Relaxed structures: LaAuGa2

In LaAuGa2, a fraction x of the Ga atoms was replaced by Al. Every composition used one cell of 12 atoms with 6 of these sites, and the atoms and the lattice relaxed.

LaAuGa2 (C2/m), relaxed in r2SCAN (VASP):
{"group": "C2/m", "cell": {"a": 7.533, "b": 4.352, "c": 5.969, "beta": 114.92}, "sites": [["Au", "2d", 0, 0.5, 0.5], ["Ga", "4i", 0.2154, 0, 0.6465], ["La", "2a", 0, 0, 0]]}

LaAuGa2 (C2/m), relaxed in PBEsol (Quantum ESPRESSO):
{"group": "C2/m", "cell": {"a": 7.511, "b": 4.344, "c": 5.821, "beta": 115.55}, "sites": [["Au", "2d", 0, 0.5, 0.5], ["Ga", "4i", 0.2166, 0, 0.6504], ["La", "2a", 0, 0, 0]]}

La3Au3AlGa5 (Cm), relaxed in PBEsol (Quantum ESPRESSO):
{"group": "Cm", "cell": {"a": 7.499, "b": 13.018, "c": 5.855, "beta": 115.37}, "sites": [["Al", "2a", 0.2901, 0.5, 0.3744], ["Au", "2a", 0.4999, 0, 0.4987], ["Au", "4b", 0.4976, 0.3342, 0.4935], ["Ga", "2a", 0.2163, 0, 0.6511], ["Ga", "4b", 0.2161, 0.3335, 0.6484], ["Ga", "4b", 0.2836, 0.1673, 0.3477], ["La", "2a", 0.0042, 0, 0.0065], ["La", "4b", 0.4974, 0.1678, 0.995]]}

La3Au3Al4Ga2 (Cm), relaxed in PBEsol (Quantum ESPRESSO):
{"group": "Cm", "cell": {"a": 7.484, "b": 12.968, "c": 5.936, "beta": 114.87}, "sites": [["Al", "2a", 0.3762, 0.5, 0.627], ["Al", "2a", 0.4555, 0, 0.3703], ["Al", "4b", 0.4579, 0.3326, 0.3716], ["Au", "2a", 0.1604, 0, 0.4874], ["Au", "4b", 0.1649, 0.3345, 0.4915], ["Ga", "4b", 0.3825, 0.1668, 0.6488], ["La", "2a", 0.1621, 0.5, 0.994], ["La", "4b", 0.1675, 0.168, 0.9988]]}

La3Au3Al5Ga (Cm), relaxed in PBEsol (Quantum ESPRESSO):
{"group": "Cm", "cell": {"a": 7.483, "b": 12.96, "c": 5.956, "beta": 114.73}, "sites": [["Al", "2a", 0.1254, 0, 0.3718], ["Al", "4b", 0.0429, 0.1666, 0.628], ["Al", "4b", 0.123, 0.3341, 0.371], ["Au", "2a", 0.3345, 0.5, 0.4972], ["Au", "4b", 0.3303, 0.1678, 0.494], ["Ga", "2a", 0.0493, 0.5, 0.6495], ["La", "2a", 0.3361, 0, 0.0014], ["La", "4b", 0.3312, 0.3347, 0.9971]]}

LaAuAl2 (C2/m), relaxed in r2SCAN (VASP):
{"group": "C2/m", "cell": {"a": 7.501, "b": 4.329, "c": 6.113, "beta": 114.12}, "sites": [["Al", "4i", 0.2082, 0, 0.6245], ["Au", "2d", 0, 0.5, 0.5], ["La", "2a", 0, 0, 0]]}

LaAuAl2 (C2/m), relaxed in PBEsol (Quantum ESPRESSO):
{"group": "C2/m", "cell": {"a": 7.477, "b": 4.317, "c": 5.978, "beta": 114.61}, "sites": [["Al", "4i", 0.2095, 0, 0.6286], ["Au", "2d", 0, 0.5, 0.5], ["La", "2a", 0, 0, 0]]}
